Relaxed structures from a DFT study of Br on Se's site in CdSe (P63mc)

They can include metastable forms and reference structures, such as a clean host or a free molecule. Learned potentials proposed many of the starting structures, and made any amorphous part.

A periodic cell (BrCd24Se23, charge +1), relaxed in r2SCAN+rVV10:
48
Lattice="8.6326 0 -7.0431 -4.3163 7.476 -7.0431 4.3163 7.476 7.0431" pbc="T T T"
Cd 1.981 8.625 -10.507
Se 4.307 4.985 -7.908
Se 2.156 8.711 -7.907
Se 6.466 8.726 -7.902
Cd 6.479 13.685 -7.052
Cd 2.145 6.213 -7.029
Cd 6.457 6.227 -7.049
Cd 4.301 9.956 -7.023
Cd 8.636 9.962 -7.026
Se 4.303 2.518 -4.411
Br 8.635 2.491 -4.402
Se -2.167 6.199 -4.409
Se 2.151 6.239 -4.391
Se 6.455 6.231 -4.406
Se 0.02 9.993 -4.411
Se 4.318 9.968 -4.396
Se 8.631 9.958 -4.388
Se 6.493 13.684 -4.412
Cd 0.008 4.978 -3.523
Cd 4.3 5.001 -3.502
Cd -1.955 8.604 -3.45
Cd 2.168 8.726 -3.513
Cd 6.47 8.726 -3.517
Cd 8.634 12.438 -3.496
Cd 0.029 12.471 -3.497
Cd 4.322 12.457 -3.518
Cd 8.638 5.184 -3.447
Se 2.18 1.225 -0.872
Se 0.001 5.01 -0.869
Se 4.319 4.987 -0.868
Se 8.624 4.971 -0.855
Se 2.151 8.723 -0.873
Se 6.462 8.715 -0.877
Se 10.76 8.703 -0.87
Se 0 12.446 -0.866
Se 4.319 12.448 -0.878
Cd -0.006 2.487 -0.24
Cd 4.32 2.503 -0.011
Cd 2.171 6.239 -0.006
Cd 6.466 6.236 0.01
Cd 4.308 9.961 0.006
Cd 8.604 9.972 -0.013
Cd 2.16 13.679 -0.012
Se 2.191 6.224 2.638
Se 6.488 6.232 2.65
Se 4.317 9.964 2.656
Cd 2.16 8.721 3.519
Cd 6.475 8.721 3.518

A periodic cell (BrCd24Se23, charge -1), relaxed in r2SCAN+rVV10:
48
Lattice="8.6326 0 -7.0431 -4.3163 7.476 -7.0431 4.3163 7.476 7.0431" pbc="T T T"
Cd 4.334 5.031 -10.642
Cd 2.739 8.635 -10.438
Cd 5.455 8.576 -10.361
Se 4.323 4.955 -7.954
Se 2.016 8.727 -7.79
Se 6.467 8.73 -7.845
Cd 2.192 6.228 -7.041
Cd 6.439 6.236 -7.005
Cd 4.252 9.832 -6.964
Cd 6.479 13.612 -7.009
Cd 4.349 2.51 -6.944
Cd -0.1 9.905 -6.75
Br 9.432 3.348 -5.122
Se -2.175 6.315 -4.486
Se 2.324 6.244 -4.393
Se 8.645 9.972 -4.367
Se 6.395 13.654 -4.392
Se 4.668 2.373 -4.34
Se 6.439 6.247 -4.346
Se 4.243 9.945 -4.317
Se -0.276 9.772 -4.149
Cd 0.038 5.16 -3.736
Cd 2.383 1.253 -3.627
Cd -0.029 12.309 -3.588
Cd 2.025 8.745 -3.496
Cd 6.455 8.763 -3.483
Cd 4.266 12.436 -3.49
Cd 4.348 4.824 -3.435
Cd 8.726 5.372 -3.443
Se -0.065 5.127 -1.09
Se 2.205 1.216 -0.99
Se 8.628 4.885 -0.874
Se 10.766 8.664 -0.852
Se -0.015 12.405 -0.918
Se 4.274 4.888 -0.782
Se 2.183 8.669 -0.837
Se 6.526 8.687 -0.822
Se 4.326 12.431 -0.842
Cd 0.001 2.555 -0.545
Cd 2.118 13.687 -0.074
Cd 2.101 6.146 0.05
Cd 6.467 6.158 -0.002
Cd 0.032 9.931 0.018
Cd 4.332 9.923 0.015
Se 6.435 6.197 2.646
Se 2.313 6.453 2.683
Se 4.488 10.047 2.663
Cd 2.269 8.921 3.545

A periodic cell (BrCd48Se47, charge +1), relaxed in r2SCAN+rVV10:
96
Lattice="0 0 14.0861 12.9489 7.476 0 0 14.9521 0" pbc="T T T"
Br 0.003 2.491 2.636
Se 4.33 2.523 2.623
Se 2.19 6.223 2.627
Se 6.494 6.24 2.639
Se 0.003 9.951 2.64
Se 4.318 9.967 2.636
Se 8.623 10.003 2.623
Se 2.141 13.682 2.623
Se 6.46 13.717 2.64
Se 10.766 13.7 2.626
Se 8.637 17.445 2.636
Se 10.816 21.16 2.623
Cd 2.168 8.726 3.526
Cd 6.468 8.728 3.525
Cd 4.319 12.448 3.526
Cd 6.487 16.205 3.525
Cd 10.785 16.203 3.527
Cd 8.637 19.927 3.524
Cd 4.352 5.004 3.552
Cd 0.003 5.196 3.595
Cd 10.607 8.619 3.584
Cd 0.002 12.423 3.551
Cd 8.603 12.484 3.551
Cd 2.361 16.082 3.596
Se 2.149 1.251 6.191
Se 4.316 4.984 6.183
Se 8.631 4.983 6.163
Se 2.156 8.717 6.165
Se 6.473 8.722 6.164
Se 10.791 8.72 6.186
Se 12.945 12.45 6.193
Se 0 12.456 6.181
Se 4.313 12.461 6.165
Se 8.629 12.46 6.182
Se 6.469 16.197 6.164
Se 10.79 16.196 6.166
Cd 6.479 6.233 7.047
Cd 0 9.959 7.048
Cd 4.314 9.967 7.043
Cd 6.466 13.709 7.048
Cd 8.63 17.443 7.043
Cd 2.167 6.237 7.059
Cd 8.615 9.973 7.057
Cd 12.939 9.962 7.079
Cd 2.16 13.691 7.057
Cd 10.775 13.717 7.06
Cd 4.33 17.45 7.06
Cd 10.787 21.16 7.058
Se 4.315 2.492 9.697
Se 2.158 6.229 9.696
Se 6.477 6.231 9.686
Se 0 9.963 9.687
Se 4.314 9.967 9.683
Se 8.63 9.969 9.695
Se 12.946 9.966 9.719
Se 2.157 13.704 9.695
Se 6.47 13.708 9.687
Se 10.788 13.706 9.697
Se 8.632 17.442 9.684
Se 10.79 21.179 9.696
Cd 4.321 4.987 10.552
Cd 2.158 8.725 10.555
Cd 6.467 8.72 10.553
Cd 10.773 8.712 10.562
Cd -0.001 12.451 10.552
Cd 4.318 12.455 10.554
Cd 8.624 12.463 10.553
Cd 12.947 12.475 10.562
Cd 2.169 16.189 10.561
Cd 6.478 16.197 10.554
Cd 10.788 16.203 10.556
Cd 8.627 19.93 10.554
Se 0 5.016 13.225
Se 4.324 4.989 13.199
Se 8.623 4.978 13.199
Se 2.158 8.728 13.201
Se 6.464 8.717 13.199
Se 10.758 8.704 13.225
Se 0 12.448 13.199
Se 4.324 12.454 13.199
Se 8.624 12.467 13.199
Se 2.183 16.181 13.224
Se 6.481 16.194 13.2
Se 10.789 16.206 13.201
Cd 12.946 9.967 13.835
Cd 2.186 6.247 14.063
Cd 6.479 6.232 14.079
Cd 0 9.96 14.08
Cd 4.315 9.967 14.078
Cd 8.599 9.984 14.058
Cd 2.161 13.671 14.058
Cd 6.468 13.71 14.079
Cd 10.764 13.725 14.062
Cd 8.632 17.443 14.078
Cd 4.344 17.458 14.057
Cd 10.787 21.146 14.058

A periodic cell (BrCd24Se23, charge +1), relaxed in HSE06:
48
Lattice="8.6326 0 -7.0431 -4.3163 7.476 -7.0431 4.3163 7.476 7.0431" pbc="T T T"
Cd 1.981 8.625 -10.507
Se 4.307 4.985 -7.908
Se 2.156 8.711 -7.907
Se 6.466 8.726 -7.902
Cd 6.479 13.685 -7.052
Cd 2.145 6.213 -7.029
Cd 6.457 6.227 -7.049
Cd 4.301 9.956 -7.023
Cd 8.636 9.962 -7.026
Se 4.303 2.518 -4.411
Br 8.635 2.491 -4.402
Se -2.167 6.199 -4.409
Se 2.151 6.239 -4.391
Se 6.455 6.231 -4.406
Se 0.02 9.993 -4.411
Se 4.318 9.968 -4.396
Se 8.631 9.958 -4.388
Se 6.493 13.684 -4.412
Cd 0.008 4.978 -3.523
Cd 4.3 5.001 -3.502
Cd -1.955 8.604 -3.45
Cd 2.168 8.726 -3.513
Cd 6.47 8.726 -3.517
Cd 8.634 12.438 -3.496
Cd 0.029 12.471 -3.497
Cd 4.322 12.457 -3.518
Cd 8.638 5.184 -3.447
Se 2.18 1.225 -0.872
Se 0.001 5.01 -0.869
Se 4.319 4.987 -0.868
Se 8.624 4.971 -0.855
Se 2.151 8.723 -0.873
Se 6.462 8.715 -0.877
Se 10.76 8.703 -0.87
Se 0 12.446 -0.866
Se 4.319 12.448 -0.878
Cd -0.006 2.487 -0.24
Cd 4.32 2.503 -0.011
Cd 2.171 6.239 -0.006
Cd 6.466 6.236 0.01
Cd 4.308 9.961 0.006
Cd 8.604 9.972 -0.013
Cd 2.16 13.679 -0.012
Se 2.191 6.224 2.638
Se 6.488 6.232 2.65
Se 4.317 9.964 2.656
Cd 2.16 8.721 3.519
Cd 6.475 8.721 3.518

A periodic cell (BrCd24Se23, net moment 1 μB), relaxed in HSE06:
48
Lattice="8.6326 0 -7.0431 -4.3163 7.476 -7.0431 4.3163 7.476 7.0431" pbc="T T T"
Cd 4.323 4.96 -10.536
Cd 1.996 8.634 -10.505
Se 4.303 4.982 -7.907
Se 2.16 8.709 -7.902
Se 6.47 8.725 -7.907
Cd 6.455 6.226 -7.053
Cd 2.141 6.21 -7.022
Cd 4.309 9.962 -7.037
Cd 8.636 9.959 -7.011
Cd 6.474 13.683 -7.046
Se 4.313 2.522 -4.415
Br 8.645 2.51 -4.4
Se -2.169 6.207 -4.411
Se 2.153 6.243 -4.387
Se 6.449 6.238 -4.414
Se 0.023 10 -4.413
Se 4.315 9.979 -4.404
Se 8.636 9.953 -4.379
Se 6.503 13.692 -4.41
Cd 2.169 1.253 -3.52
Cd 0.004 4.987 -3.525
Cd 4.302 5.002 -3.498
Cd 8.643 5.228 -3.452
Cd -1.966 8.623 -3.461
Cd 2.167 8.733 -3.515
Cd 6.459 8.732 -3.522
Cd 0.031 12.473 -3.484
Cd 4.33 12.464 -3.522
Se 2.178 1.225 -0.867
Se -0.002 5.005 -0.87
Se 4.322 4.984 -0.869
Se 8.619 4.977 -0.861
Se 2.148 8.724 -0.877
Se 6.456 8.71 -0.881
Se 10.756 8.699 -0.871
Se -0.004 12.442 -0.858
Se 4.319 12.446 -0.882
Cd -0.011 2.482 -0.222
Cd 4.321 2.5 -0.009
Cd 2.17 6.238 -0.018
Cd 6.463 6.238 0.026
Cd 4.307 9.96 0.005
Cd 8.598 9.968 -0.017
Cd 2.162 13.676 -0.013
Se 2.206 6.233 2.628
Se 6.49 6.238 2.661
Se 4.328 9.971 2.652
Cd 2.174 8.727 3.519

A periodic cell (BrCd24Se23, charge -1), relaxed in HSE06:
48
Lattice="8.6326 0 -7.0431 -4.3163 7.476 -7.0431 4.3163 7.476 7.0431" pbc="T T T"
Cd 2.712 8.626 -10.429
Cd 5.456 8.559 -10.361
Se 4.316 4.959 -7.948
Se 2.021 8.727 -7.769
Se 6.452 8.733 -7.833
Cd 4.352 2.511 -6.961
Cd 2.181 6.227 -7.038
Cd 6.434 6.241 -7.013
Cd 4.247 9.848 -6.965
Cd 6.473 13.622 -7.015
Cd -0.105 9.91 -6.765
Br 9.449 3.347 -5.114
Se -2.179 6.288 -4.483
Se 2.316 6.234 -4.391
Se 6.45 6.254 -4.355
Se 8.651 9.963 -4.37
Se 6.408 13.633 -4.401
Se 4.648 2.389 -4.346
Se 4.257 9.938 -4.32
Se -0.244 9.798 -4.171
Cd 0.038 5.145 -3.717
Cd 2.381 1.242 -3.62
Cd -0.021 12.327 -3.571
Cd 8.642 12.489 -3.595
Cd 2.042 8.738 -3.496
Cd 6.461 8.761 -3.484
Cd 4.28 12.431 -3.494
Cd 4.361 4.838 -3.431
Cd 8.724 5.368 -3.449
Se -0.06 5.123 -1.068
Se 2.194 1.217 -0.984
Se 8.621 4.904 -0.882
Se 10.777 8.676 -0.873
Se -0.016 12.413 -0.901
Se 4.274 4.896 -0.784
Se 2.177 8.684 -0.832
Se 6.521 8.69 -0.825
Se 4.319 12.431 -0.843
Cd 0.006 2.56 -0.533
Cd 2.116 13.691 -0.066
Cd 2.105 6.165 0.04
Cd 6.463 6.163 -0.004
Cd 0.019 9.934 0.018
Cd 4.33 9.928 0.015
Se 6.45 6.192 2.642
Se 2.302 6.429 2.672
Se 4.485 10.037 2.665
Cd 2.268 8.899 3.529

A periodic cell (BrCd24Se23, charge +1), relaxed in DD-RSH-CAM:
48
Lattice="8.6326 0 -7.0431 -4.3163 7.476 -7.0431 4.3163 7.476 7.0431" pbc="T T T"
Cd 1.981 8.625 -10.507
Se 4.307 4.985 -7.908
Se 2.156 8.711 -7.907
Se 6.466 8.726 -7.902
Cd 6.479 13.685 -7.052
Cd 2.145 6.213 -7.029
Cd 6.457 6.227 -7.049
Cd 4.301 9.956 -7.023
Cd 8.636 9.962 -7.026
Se 4.303 2.518 -4.411
Br 8.635 2.491 -4.402
Se -2.167 6.199 -4.409
Se 2.151 6.239 -4.391
Se 6.455 6.231 -4.406
Se 0.02 9.993 -4.411
Se 4.318 9.968 -4.396
Se 8.631 9.958 -4.388
Se 6.493 13.684 -4.412
Cd 0.008 4.978 -3.523
Cd 4.3 5.001 -3.502
Cd -1.955 8.604 -3.45
Cd 2.168 8.726 -3.513
Cd 6.47 8.726 -3.517
Cd 8.634 12.438 -3.496
Cd 0.029 12.471 -3.497
Cd 4.322 12.457 -3.518
Cd 8.638 5.184 -3.447
Se 2.18 1.225 -0.872
Se 0.001 5.01 -0.869
Se 4.319 4.987 -0.868
Se 8.624 4.971 -0.855
Se 2.151 8.723 -0.873
Se 6.462 8.715 -0.877
Se 10.76 8.703 -0.87
Se 0 12.446 -0.866
Se 4.319 12.448 -0.878
Cd -0.006 2.487 -0.24
Cd 4.32 2.503 -0.011
Cd 2.171 6.239 -0.006
Cd 6.466 6.236 0.01
Cd 4.308 9.961 0.006
Cd 8.604 9.972 -0.013
Cd 2.16 13.679 -0.012
Se 2.191 6.224 2.638
Se 6.488 6.232 2.65
Se 4.317 9.964 2.656
Cd 2.16 8.721 3.519
Cd 6.475 8.721 3.518

A periodic cell (BrCd24Se23, net moment 1 μB), relaxed in DD-RSH-CAM:
48
Lattice="8.6326 0 -7.0431 -4.3163 7.476 -7.0431 4.3163 7.476 7.0431" pbc="T T T"
Cd 4.323 4.96 -10.536
Cd 1.996 8.634 -10.505
Se 4.303 4.982 -7.907
Se 2.16 8.709 -7.902
Se 6.47 8.725 -7.907
Cd 6.455 6.226 -7.053
Cd 2.141 6.21 -7.022
Cd 4.309 9.962 -7.037
Cd 8.636 9.959 -7.011
Cd 6.474 13.683 -7.046
Se 4.313 2.522 -4.415
Br 8.645 2.51 -4.4
Se -2.169 6.207 -4.411
Se 2.153 6.243 -4.387
Se 6.449 6.238 -4.414
Se 0.023 10 -4.413
Se 4.315 9.979 -4.404
Se 8.636 9.953 -4.379
Se 6.503 13.692 -4.41
Cd 2.169 1.253 -3.52
Cd 0.004 4.987 -3.525
Cd 4.302 5.002 -3.498
Cd 8.643 5.228 -3.452
Cd -1.966 8.623 -3.461
Cd 2.167 8.733 -3.515
Cd 6.459 8.732 -3.522
Cd 0.031 12.473 -3.484
Cd 4.33 12.464 -3.522
Se 2.178 1.225 -0.867
Se -0.002 5.005 -0.87
Se 4.322 4.984 -0.869
Se 8.619 4.977 -0.861
Se 2.148 8.724 -0.877
Se 6.456 8.71 -0.881
Se 10.756 8.699 -0.871
Se -0.004 12.442 -0.858
Se 4.319 12.446 -0.882
Cd -0.011 2.482 -0.222
Cd 4.321 2.5 -0.009
Cd 2.17 6.238 -0.018
Cd 6.463 6.238 0.026
Cd 4.307 9.96 0.005
Cd 8.598 9.968 -0.017
Cd 2.162 13.676 -0.013
Se 2.206 6.233 2.628
Se 6.49 6.238 2.661
Se 4.328 9.971 2.652
Cd 2.174 8.727 3.519

A periodic cell (BrCd24Se23, charge -1), relaxed in DD-RSH-CAM:
48
Lattice="8.6326 0 -7.0431 -4.3163 7.476 -7.0431 4.3163 7.476 7.0431" pbc="T T T"
Cd 2.708 8.632 -10.431
Cd 5.472 8.57 -10.366
Se 4.316 4.959 -7.949
Se 2.014 8.73 -7.769
Se 6.456 8.733 -7.831
Cd 4.353 2.511 -6.963
Cd 2.18 6.228 -7.039
Cd 6.435 6.241 -7.012
Cd 4.245 9.848 -6.966
Cd 6.471 13.622 -7.015
Cd -0.111 9.91 -6.762
Br 9.455 3.352 -5.121
Se -2.178 6.29 -4.485
Se 2.32 6.233 -4.391
Se 6.451 6.252 -4.353
Se 8.65 9.963 -4.37
Se 6.405 13.635 -4.401
Se 4.649 2.389 -4.347
Se 4.254 9.938 -4.319
Se -0.25 9.793 -4.165
Cd 0.039 5.147 -3.719
Cd 2.383 1.239 -3.621
Cd -0.024 12.325 -3.571
Cd 8.641 12.49 -3.596
Cd 8.725 5.361 -3.452
Cd 2.04 8.735 -3.496
Cd 6.459 8.76 -3.484
Cd 4.278 12.431 -3.492
Cd 4.362 4.837 -3.429
Se -0.062 5.125 -1.072
Se 2.194 1.217 -0.987
Se 8.621 4.901 -0.884
Se 10.778 8.676 -0.872
Se -0.016 12.414 -0.901
Se 4.274 4.894 -0.781
Se 2.179 8.68 -0.831
Se 6.522 8.689 -0.824
Se 4.319 12.43 -0.841
Cd 0.007 2.562 -0.531
Cd 2.117 13.692 -0.067
Cd 2.103 6.161 0.042
Cd 6.463 6.162 -0.004
Cd 0.022 9.935 0.017
Cd 4.33 9.926 0.017
Se 6.446 6.19 2.642
Se 2.302 6.432 2.674
Se 4.487 10.039 2.669
Cd 2.268 8.9 3.529
